Computed properties of CaCd3Zn4Te8 (R3m)

CaCd3Zn4Te8 was derived from MgCd3Zn4Te8 (R3m; itself made from CdZnTe2 by substitution) by replacing Mg by Ca.

Structure relaxed by PBEsol in the program VASP. Also run on that structure: the hybrid HSE06 (VASP). Relaxed separately: the machine-learned potential MACE-MPA-0.

Computing times, on virtual CPUs of a shared Intel Xeon server
Method | k-points | One run
PBEsol (VASP) | 3×3×3 | 6 min on 1 CPU
B1WC (VASP) | 2×2×2 | 2.8 min on 16 CPUs
HSE06 (VASP) | 2×2×2 | 3.4 min on 16 CPUs
MACE-MPA-0 | n/a | under 1 s on 1 CPU
One run is the wall time to compute the 16-atom cell from scratch, at fixed geometry with those k-points, plus any analysis of its bands, orbitals and charges, which differs between methods.

Spin-orbit coupling is left out of the properties listed below, though the crystal holds Te.

The crystal is trigonal (R3m). Its primitive cell in extended XYZ format, in Å:
16
Lattice="4.4462 2.567 7.4575 -4.4462 2.567 7.4575 0 -5.134 7.4575" pbc="T T T"
Ca 0 0 11.437
Zn -2.191 -1.265 7.45
Zn 0 0 22.349
Zn 2.191 -1.265 7.45
Zn 0 2.53 7.45
Cd -2.213 -1.278 18.636
Cd 2.213 -1.278 18.636
Cd 0 2.555 18.636
Te 2.224 1.284 6.572
Te -2.239 -1.292 10.074
Te 0 0 14.367
Te 0 0 2.633
Te -2.224 1.284 6.572
Te 2.239 -1.292 10.074
Te 0 -2.568 6.572
Te 0 2.585 10.074

Ca has 4 Te at 2.92 to 2.93 Å; Zn has 4 Te at 2.62 to 2.71 Å; Cd has 4 Te at 2.78 to 2.85 Å.

Property | Method and value
Band gap (eV) | PBEsol gives 0.73, HSE06 gives 1.73
Formation energy (eV/atom) | PBEsol gives −0.456, MACE-MPA-0 gives −0.559
Volume per atom (Å³) | PBEsol gives 31.92, MACE-MPA-0 gives 34.19
Bulk modulus (GPa) | PBEsol gives 39, MACE-MPA-0 gives 34
Harmonic-mean electron mass (m_e) | PBEsol gives 0.076
Harmonic-mean hole mass (m_e) | PBEsol gives 0.20

In PBEsol the gap is direct; the valence edge is mainly Te p; the conduction edge is mainly Zn s and Te s.

At 0 K, PBEsol finds a vibration that is very soft or unstable.